Relaxed structures: NbIrSn

In NbIrSn, every Sn atom was replaced by Ge or Pb. Each began in the structure of NbIrSn, and the atoms and the lattice relaxed within its symmetry.

NbIrSn (F-43m), relaxed in LDA (SIESTA):
{"group": "F-43m", "cell": {"a": 6.142}, "sites": [["Ir", "4c", 0.25, 0.25, 0.25], ["Nb", "4a", 0, 0, 0], ["Sn", "4b", 0, 0, 0.5]]}

NbIrGe (F-43m), relaxed in LDA (SIESTA):
{"group": "F-43m", "cell": {"a": 5.936}, "sites": [["Ge", "4b", 0, 0, 0.5], ["Ir", "4c", 0.25, 0.25, 0.25], ["Nb", "4a", 0, 0, 0]]}

NbIrPb (F-43m), held on the lattice of NbIrSn, relaxed in LDA (SIESTA):
{"group": "F-43m", "cell": {"a": 6.143}, "sites": [["Ir", "4c", 0.25, 0.25, 0.25], ["Nb", "4a", 0, 0, 0], ["Pb", "4b", 0, 0, 0.5]]}
